Computed properties of Y2PSb (P4/mmm)

Y2PSb was derived from La2AsSb (P4/mmm) by replacing As by P, then replacing La by Y.

How was it computed?
Our DFT code relaxed the cell in PBEsol, with our DFT code's soft PAW datasets, plane waves to 420 eV, Gaussian smearing of 0.1 eV. A copy was also relaxed with the hybrid HSE06 (our DFT code), the machine-learned potential MACE-MPA-0 and r2SCAN (VASP).

Computing times, on virtual CPUs of a shared Intel Xeon server
Method | k-points | One run
PBEsol (our DFT code) | 9×9×6 | 28 s on 1 CPU
r2SCAN (VASP) | 9×9×6 | not given
TM (VASP) | 9×9×6 | not given
HSE06 (our DFT code) | 7×7×5 | 2.7 min on 2 CPUs
HSE06 (VASP) | 8×8×6 | not given
MACE-MPA-0 | n/a | under 1 s on 1 CPU
One run is the wall time to compute the 4-atom cell from scratch, at fixed geometry with those k-points, plus any analysis of its bands, orbitals and charges, which differs between methods. HSE06 (VASP) takes its exact exchange from every second k-point along each axis.

The formation energy's elemental references include orthorhombic P. HSE06 tends to make a metal's bands too wide and its moments too large, so a GGA is often nearer to measurement. The density of states is a broadened average over interpolated bands, and can be 20% or more from the value at the Fermi level itself.

Where are the atoms?
The crystal is tetragonal (P4/mmm). Its primitive cell in extended XYZ format, in Å:
4
Lattice="4.1565 0 0 0 4.1565 0 0 0 5.8842" pbc="T T T"
P 2.078 2.078 0
Sb 0 0 2.942
Y 0 0 0
Y 2.078 2.078 2.942

What does the calculation predict?
Property | Method and value
Formation energy (eV/atom) | PBEsol gives −1.336, HSE06 gives −1.523, MACE-MPA-0 gives −1.285, r2SCAN gives −1.533
Volume per atom (Å³) | PBEsol gives 25.41, HSE06 gives 26.28, MACE-MPA-0 gives 26.56, r2SCAN gives 26.54
Bulk modulus (GPa) | MACE-MPA-0 gives 70
Density of states at E_F (states/eV per atom) | PBEsol gives 0.11, HSE06 gives 0.06, r2SCAN gives 0.08
Shear modulus (GPa) | MACE-MPA-0 gives 48
Debye temperature from elasticity (K) | MACE-MPA-0 gives 336
Highest phonon at Γ (cm⁻¹) | PBEsol gives 222, HSE06 gives 214, MACE-MPA-0 gives 208, r2SCAN gives 213

It has no band gap in PBEsol, and the states at the Fermi level are mainly Y d and Sb p. It has none in HSE06 either.

What is known of its stability?
At 0 K, PBEsol finds no imaginary vibration at the zone centre.